Relaxed structures: WSSe

Biaxial strain was applied to WSSe in the (100) plane. Positive strain is tensile. Indices refer to the conventional cell of the ordered crystal (Cm). On the hexagonal axes of the simpler crystal in which S and Se aren't told apart, (100) is of the type {0001}. The atoms and the rest of the lattice relaxed, so that the only stress is the imposed one.

WSSe (Cm), -1.6% biaxial strain in the (100) plane, relaxed in PBE+D3(BJ) (VASP):
{"group": "Cm", "cell": {"a": 25.716, "b": 3.165, "c": 5.479, "beta": 102.29}, "sites": [["S", "2a", 0.1907, 0.5, 0.3567], ["S", "2a", 0.1907, 0, 0.8584], ["S", "2a", 0.3109, 0.5, 0.1436], ["S", "2a", 0.4366, 0.5, 0.2692], ["Se", "2a", 0.0593, 0.5, 0.2272], ["Se", "2a", 0.0594, 0, 0.7254], ["Se", "2a", 0.3052, 0, 0.6389], ["Se", "2a", 0.4423, 0, 0.7758], ["W", "2a", 0.1285, 0.5, 0.9621], ["W", "2a", 0.1288, 0, 0.4623], ["W", "2a", 0.3738, 0.5, 0.5354], ["W", "2a", 0.3738, 0, 0.045]]}

WSSe (Cm), -0.8% biaxial strain in the (100) plane, relaxed in PBE+D3(BJ) (VASP):
{"group": "Cm", "cell": {"a": 25.654, "b": 3.191, "c": 5.523, "beta": 102.43}, "sites": [["S", "2a", 0.1905, 0.5, 0.3566], ["S", "2a", 0.1905, 0, 0.8582], ["S", "2a", 0.3111, 0.5, 0.1437], ["S", "2a", 0.4365, 0.5, 0.2691], ["Se", "2a", 0.0595, 0.5, 0.2272], ["Se", "2a", 0.0596, 0, 0.7256], ["Se", "2a", 0.3055, 0, 0.6392], ["Se", "2a", 0.442, 0, 0.7757], ["W", "2a", 0.1285, 0.5, 0.962], ["W", "2a", 0.1288, 0, 0.4622], ["W", "2a", 0.3738, 0.5, 0.5349], ["W", "2a", 0.3738, 0, 0.0456]]}

WSSe (Cm), +0.8% biaxial strain in the (100) plane, relaxed in PBE+D3(BJ) (VASP):
{"group": "Cm", "cell": {"a": 25.529, "b": 3.242, "c": 5.612, "beta": 102.7}, "sites": [["S", "2a", 0.1901, 0.5, 0.3562], ["S", "2a", 0.1901, 0, 0.8577], ["S", "2a", 0.3113, 0.5, 0.1439], ["S", "2a", 0.4363, 0.5, 0.2688], ["Se", "2a", 0.0599, 0.5, 0.2275], ["Se", "2a", 0.0599, 0, 0.726], ["Se", "2a", 0.306, 0, 0.6399], ["Se", "2a", 0.4415, 0, 0.7753], ["W", "2a", 0.1285, 0.5, 0.962], ["W", "2a", 0.1287, 0, 0.4622], ["W", "2a", 0.3738, 0.5, 0.5339], ["W", "2a", 0.3738, 0, 0.0466]]}

WSSe (Cm), +1.6% biaxial strain in the (100) plane, relaxed in PBE+D3(BJ) (VASP):
{"group": "Cm", "cell": {"a": 25.471, "b": 3.268, "c": 5.657, "beta": 102.83}, "sites": [["S", "2a", 0.1899, 0.5, 0.356], ["S", "2a", 0.1899, 0, 0.8574], ["S", "2a", 0.3115, 0.5, 0.144], ["S", "2a", 0.4362, 0.5, 0.2687], ["Se", "2a", 0.06, 0.5, 0.2276], ["Se", "2a", 0.0601, 0, 0.7261], ["Se", "2a", 0.3062, 0, 0.6402], ["Se", "2a", 0.4413, 0, 0.7752], ["W", "2a", 0.1285, 0.5, 0.962], ["W", "2a", 0.1287, 0, 0.4621], ["W", "2a", 0.3738, 0.5, 0.5335], ["W", "2a", 0.3738, 0, 0.0471]]}

WSSe (Cm), +1.6% biaxial strain in the (100) plane, other dimensions held, relaxed in PBE+D3(BJ) (VASP):
{"group": "Cm", "cell": {"a": 25.61, "b": 3.268, "c": 5.657, "beta": 102.76}, "sites": [["S", "2a", 0.1896, 0.5, 0.3557], ["S", "2a", 0.1896, 0, 0.857], ["S", "2a", 0.3118, 0.5, 0.1444], ["S", "2a", 0.4358, 0.5, 0.2684], ["Se", "2a", 0.0604, 0.5, 0.2279], ["Se", "2a", 0.0604, 0, 0.7265], ["Se", "2a", 0.3066, 0, 0.6405], ["Se", "2a", 0.4409, 0, 0.7748], ["W", "2a", 0.1285, 0.5, 0.9619], ["W", "2a", 0.1287, 0, 0.4621], ["W", "2a", 0.3738, 0.5, 0.5336], ["W", "2a", 0.3738, 0, 0.0471]]}
